In5GaBAlP8 (Pm)

This crystal was modelled from In5Ga2AlP8 (Pm; itself made from InP by substitution) by replacing 50% of the Ga by B in an ordered pattern.

How was it computed?
Structure relaxed by PBEsol in the program VASP. Also run on that structure: the hybrid HSE06@PBE (GPAW). Relaxed separately: the machine-learned potential PET-OMAD-S.

Computing times, on virtual CPUs of a shared server
Method | k-points | One run
PBEsol (VASP) | 4×7×3 | not given
r2SCAN (GPAW) | 4×7×3 | 22 min on 8 CPUs
HSE06@PBE (GPAW) | 2×4×2 | 5.6 min on 4 CPUs
PET-OMAD-S | n/a | under 1 s on 1 CPU
One run is the wall time to compute the 16-atom cell from scratch, at fixed geometry with those k-points, plus any analysis of its bands, orbitals and charges, which differs between methods.

The formation energy's elemental references include orthorhombic P.

Where are the atoms?
Monoclinic, Pm (No. 6), with a = 7.929 Å, b = 3.954 Å, c = 11.267 Å, β = 90.4°
Al 1b (0.736, 1/2, 0.2356)
P 1a (0.247, 0, 0.3689), 1a (0.746, 0, 0.3570), 1b (0.013, 1/2, 0.6491), 1b (0.490, 1/2, 0.6292), 1a (0.710, 0, 0.8976), 1a (0.290, 0, 0.8881), 1b (0.507, 1/2, 0.0895), 1b (0.988, 1/2, 0.1293)
B 1a (0.500, 0, 0.9923)
Ga 1b (0.269, 1/2, 0.7654)
In 1a (0.002, 0, 0.9979), 1b (0.264, 1/2, 0.2351), 1a (0.501, 0, 0.4964), 1a (0.998, 0, 0.5049), 1b (0.739, 1/2, 0.7638)

What is known of its stability?
At 0 K, PET-OMAD-S finds no imaginary vibration in a supercell of 32 atoms.

What does the calculation predict?
Method | Band gap (eV) | Formation energy (eV/atom) | Volume per atom (Å³) | Bulk modulus (GPa)
PBEsol | 0.45 | −0.165 | 22.08 | n/a
HSE06@PBE | 1.14 | n/a | n/a | n/a
PET-OMAD-S | n/a | −0.169 | 22.07 | 73

In PBEsol the gap is direct; the valence edge is mainly P p. The tight-binding model GFN1-xTB has no result, as it failed a test of convergence.